Relaxed structures: NaVO3

Biaxial strain was applied to NaVO3 in the (001) plane. Positive strain is tensile. The atoms and the rest of the lattice relaxed, so that the only stress is the imposed one.

NaVO3 (C2/c), -2% biaxial strain in the (001) plane, relaxed in PBE (VASP):
{"group": "C2/c", "cell": {"a": 10.61, "b": 9.592, "c": 5.994, "beta": 109.39}, "sites": [["Na", "4e", 0, 0.218, 0.25], ["Na", "4e", 0, 0.411, 0.75], ["O", "8f", 0.1283, 0.4009, 0.1685], ["O", "8f", 0.1405, 0.2452, 0.6733], ["O", "8f", 0.1474, 0.0024, 0.9484], ["V", "8f", 0.2057, 0.0877, 0.7302]]}

NaVO3 (C2/c), -1% biaxial strain in the (001) plane, relaxed in PBE (VASP):
{"group": "C2/c", "cell": {"a": 10.718, "b": 9.69, "c": 5.984, "beta": 109.78}, "sites": [["Na", "4e", 0, 0.2206, 0.25], ["Na", "4e", 0, 0.4097, 0.75], ["O", "8f", 0.1287, 0.4013, 0.1696], ["O", "8f", 0.1404, 0.243, 0.6752], ["O", "8f", 0.1489, 0.001, 0.4425], ["V", "8f", 0.2064, 0.0873, 0.7278]]}

NaVO3 (C2/c), +1% biaxial strain in the (001) plane, relaxed in PBE (VASP):
{"group": "C2/c", "cell": {"a": 10.935, "b": 9.886, "c": 5.96, "beta": 110.58}, "sites": [["Na", "4e", 0, 0.2255, 0.25], ["Na", "4e", 0, 0.4062, 0.75], ["O", "8f", 0.1294, 0.4017, 0.171], ["O", "8f", 0.1402, 0.2384, 0.6771], ["O", "8f", 0.1521, 0.0066, 0.4314], ["V", "8f", 0.2079, 0.0866, 0.7227]]}

NaVO3 (C2/c), +2% biaxial strain in the (001) plane, relaxed in PBE (VASP):
{"group": "C2/c", "cell": {"a": 11.043, "b": 9.984, "c": 5.947, "beta": 110.99}, "sites": [["Na", "4e", 0, 0.2279, 0.25], ["Na", "4e", 0, 0.4043, 0.75], ["O", "8f", 0.1297, 0.4018, 0.1714], ["O", "8f", 0.1402, 0.2361, 0.6772], ["O", "8f", 0.1538, 0.0089, 0.426], ["V", "8f", 0.2086, 0.0862, 0.7201]]}

NaVO3 (C2/c), +2% biaxial strain in the (001) plane, other dimensions held, relaxed in PBE (VASP):
{"group": "C2/c", "cell": {"a": 11.043, "b": 9.984, "c": 5.986, "beta": 110.54}, "sites": [["Na", "4e", 0, 0.2274, 0.25], ["Na", "4e", 0, 0.404, 0.75], ["O", "8f", 0.1302, 0.4015, 0.1722], ["O", "8f", 0.1399, 0.2354, 0.6762], ["O", "8f", 0.1547, 0.0073, 0.4299], ["V", "8f", 0.2086, 0.0858, 0.721]]}
